Relaxed structures: NbMoS2Se2

In NbMoS2Se2, every Mo atom was replaced by W or Re. Each began in the structure of NbMoS2Se2, and the atoms and the lattice relaxed within its symmetry.

NbMoS2Se2 (P3m1), relaxed in rev-vdW-DF2 (VASP):
{"group": "P3m1", "cell": {"a": 3.312, "c": 25.036}, "sites": [["Mo", "1a", 0, 0, 0.3777], ["Mo", "1b", "1/3", "2/3", 0.6242], ["Nb", "1a", 0, 0, 0.8746], ["Nb", "1b", "1/3", "2/3", 0.1288], ["S", "1a", 0, 0, 0.1906], ["S", "1b", "1/3", "2/3", 0.4376], ["S", "1b", "1/3", "2/3", 0.8118], ["S", "1b", "1/3", "2/3", 0.9373], ["Se", "1a", 0, 0, 0.0587], ["Se", "1a", 0, 0, 0.5576], ["Se", "1a", 0, 0, 0.6911], ["Se", "1b", "1/3", "2/3", 0.3102]]}

NbMoS2Se2 (P3m1), relaxed in LDA (SIESTA):
{"group": "P3m1", "cell": {"a": 3.277, "c": 24.583}, "sites": [["Mo", "1a", 0, 0, 0.3778], ["Mo", "1b", "1/3", "2/3", 0.6246], ["Nb", "1a", 0, 0, 0.8747], ["Nb", "1b", "1/3", "2/3", 0.1288], ["S", "1a", 0, 0, 0.1912], ["S", "1b", "1/3", "2/3", 0.4383], ["S", "1b", "1/3", "2/3", 0.811], ["S", "1b", "1/3", "2/3", 0.9381], ["Se", "1a", 0, 0, 0.0573], ["Se", "1a", 0, 0, 0.5565], ["Se", "1a", 0, 0, 0.6929], ["Se", "1b", "1/3", "2/3", 0.3087]]}

NbWS2Se2 (P3m1), relaxed in rev-vdW-DF2 (VASP):
{"group": "P3m1", "cell": {"a": 3.311, "c": 25.122}, "sites": [["Nb", "1a", 0, 0, 0.8749], ["Nb", "1b", "1/3", "2/3", 0.1283], ["S", "1a", 0, 0, 0.1899], ["S", "1b", "1/3", "2/3", 0.4371], ["S", "1b", "1/3", "2/3", 0.8123], ["S", "1b", "1/3", "2/3", 0.9374], ["Se", "1a", 0, 0, 0.0585], ["Se", "1a", 0, 0, 0.5581], ["Se", "1a", 0, 0, 0.6921], ["Se", "1b", "1/3", "2/3", 0.3094], ["W", "1a", 0, 0, 0.377], ["W", "1b", "1/3", "2/3", 0.625]]}

NbWS2Se2 (P3m1), relaxed in LDA (SIESTA):
{"group": "P3m1", "cell": {"a": 3.275, "c": 24.625}, "sites": [["Nb", "1a", 0, 0, 0.8748], ["Nb", "1b", "1/3", "2/3", 0.1287], ["S", "1a", 0, 0, 0.191], ["S", "1b", "1/3", "2/3", 0.4383], ["S", "1b", "1/3", "2/3", 0.8112], ["S", "1b", "1/3", "2/3", 0.9381], ["Se", "1a", 0, 0, 0.0572], ["Se", "1a", 0, 0, 0.5564], ["Se", "1a", 0, 0, 0.6935], ["Se", "1b", "1/3", "2/3", 0.3083], ["W", "1a", 0, 0, 0.3776], ["W", "1b", "1/3", "2/3", 0.6249]]}

NbReS2Se2 (P3m1), spin-polarized, unstable to distortion according to a learned potential, relaxed in rev-vdW-DF2 (VASP):
{"group": "P3m1", "cell": {"a": 3.345, "c": 24.34}, "sites": [["Nb", "1a", 0, 0, 0.8721], ["Nb", "1b", "1/3", "2/3", 0.1311], ["Re", "1a", 0, 0, 0.3774], ["Re", "1b", "1/3", "2/3", 0.6253], ["S", "1a", 0, 0, 0.1946], ["S", "1b", "1/3", "2/3", 0.4356], ["S", "1b", "1/3", "2/3", 0.8076], ["S", "1b", "1/3", "2/3", 0.9355], ["Se", "1a", 0, 0, 0.0599], ["Se", "1a", 0, 0, 0.5587], ["Se", "1a", 0, 0, 0.6925], ["Se", "1b", "1/3", "2/3", 0.3096]]}

NbReS2Se2 (P3m1), spin-polarized, unstable to distortion according to a learned potential, relaxed in LDA (SIESTA):
{"group": "P3m1", "cell": {"a": 3.291, "c": 23.992}, "sites": [["Nb", "1a", 0, 0, 0.8722], ["Nb", "1b", "1/3", "2/3", 0.1313], ["Re", "1a", 0, 0, 0.3786], ["Re", "1b", "1/3", "2/3", 0.6249], ["S", "1a", 0, 0, 0.1954], ["S", "1b", "1/3", "2/3", 0.4374], ["S", "1b", "1/3", "2/3", 0.807], ["S", "1b", "1/3", "2/3", 0.9366], ["Se", "1a", 0, 0, 0.0586], ["Se", "1a", 0, 0, 0.5558], ["Se", "1a", 0, 0, 0.6944], ["Se", "1b", "1/3", "2/3", 0.3077]]}
